Relaxed structures: Zr4AgCu

Biaxial strain was applied to Zr4AgCu in the (010) plane. Positive strain is tensile. Indices refer to the conventional cell of the ordered crystal (C2/m). On the tetragonal axes of the simpler crystal in which Cu and Ag aren't told apart, (010) is of the type {100}. The atoms and the rest of the lattice relaxed, so that the only stress is the imposed one.

Zr4AgCu (C2/m), +0.75% biaxial strain in the (010) plane, relaxed in r2SCAN (VASP):
{"group": "C2/m", "cell": {"a": 12.045, "b": 3.227, "c": 6.577, "beta": 105.71}, "sites": [["Ag", "2a", 0, 0, 0], ["Cu", "2c", 0, 0, 0.5], ["Zr", "4i", 0.1562, 0.5, 0.3366], ["Zr", "4i", 0.1601, 0.5, 0.8225]]}

Zr4AgCu (C2/m), +0.75% biaxial strain in the (010) plane, relaxed in PBEsol (VASP):
{"group": "C2/m", "cell": {"a": 11.899, "b": 3.193, "c": 6.509, "beta": 105.75}, "sites": [["Ag", "2a", 0, 0, 0], ["Cu", "2c", 0, 0, 0.5], ["Zr", "4i", 0.1558, 0.5, 0.3367], ["Zr", "4i", 0.1599, 0.5, 0.8221]]}

Zr4AgCu (C2/m), +1.5% biaxial strain in the (010) plane, relaxed in r2SCAN (VASP):
{"group": "C2/m", "cell": {"a": 12.134, "b": 3.206, "c": 6.626, "beta": 105.71}, "sites": [["Ag", "2a", 0, 0, 0], ["Cu", "2c", 0, 0, 0.5], ["Zr", "4i", 0.1564, 0.5, 0.3368], ["Zr", "4i", 0.1602, 0.5, 0.8225]]}

Zr4AgCu (C2/m), +1.5% biaxial strain in the (010) plane, relaxed in PBEsol (VASP):
{"group": "C2/m", "cell": {"a": 11.988, "b": 3.171, "c": 6.558, "beta": 105.75}, "sites": [["Ag", "2a", 0, 0, 0], ["Cu", "2c", 0, 0, 0.5], ["Zr", "4i", 0.1559, 0.5, 0.3369], ["Zr", "4i", 0.1599, 0.5, 0.8219]]}

Zr4AgCu (C2/m), +2.25% biaxial strain in the (010) plane, relaxed in r2SCAN (VASP):
{"group": "C2/m", "cell": {"a": 12.224, "b": 3.186, "c": 6.675, "beta": 105.71}, "sites": [["Ag", "2a", 0, 0, 0], ["Cu", "2c", 0, 0, 0.5], ["Zr", "4i", 0.1566, 0.5, 0.337], ["Zr", "4i", 0.1603, 0.5, 0.8224]]}

Zr4AgCu (C2/m), +2.25% biaxial strain in the (010) plane, relaxed in PBEsol (VASP):
{"group": "C2/m", "cell": {"a": 12.076, "b": 3.149, "c": 6.606, "beta": 105.75}, "sites": [["Ag", "2a", 0, 0, 0], ["Cu", "2c", 0, 0, 0.5], ["Zr", "4i", 0.1561, 0.5, 0.3371], ["Zr", "4i", 0.16, 0.5, 0.8217]]}

Zr4AgCu (C2/m), +2.25% biaxial strain in the (010) plane, other dimensions held, relaxed in r2SCAN (VASP):
{"group": "C2/m", "cell": {"a": 12.224, "b": 3.249, "c": 6.675, "beta": 105.71}, "sites": [["Ag", "2a", 0, 0, 0], ["Cu", "2c", 0, 0, 0.5], ["Zr", "4i", 0.1568, 0.5, 0.3367], ["Zr", "4i", 0.1604, 0.5, 0.8228]]}

Zr4AgCu (C2/m), +2.25% biaxial strain in the (010) plane, other dimensions held, relaxed in PBEsol (VASP):
{"group": "C2/m", "cell": {"a": 12.076, "b": 3.216, "c": 6.606, "beta": 105.75}, "sites": [["Ag", "2a", 0, 0, 0], ["Cu", "2c", 0, 0, 0.5], ["Zr", "4i", 0.1563, 0.5, 0.3367], ["Zr", "4i", 0.1601, 0.5, 0.8223]]}
